Relaxed structures: GaAl2PAs2

In GaAl2PAs2, every P atom was replaced by N or Sb. Each began in the structure of GaAl2PAs2, and the atoms and the lattice relaxed within its symmetry.

GaAl2PAs2 (I-4m2), relaxed in r2SCAN (GPAW):
{"group": "I-4m2", "cell": {"a": 3.974, "c": 16.798}, "sites": [["Al", "4e", 0, 0, 0.3297], ["As", "4f", 0, 0.5, 0.5854], ["Ga", "2a", 0, 0, 0], ["P", "2c", 0, 0.5, 0.25]]}

GaAl2PAs2 (I-4m2), relaxed in PBE (CP2K):
{"group": "I-4m2", "cell": {"a": 4.015, "c": 16.968}, "sites": [["Al", "4e", 0, 0, 0.3291], ["As", "4f", 0, 0.5, 0.5861], ["Ga", "2a", 0, 0, 0], ["P", "2c", 0, 0.5, 0.25]]}
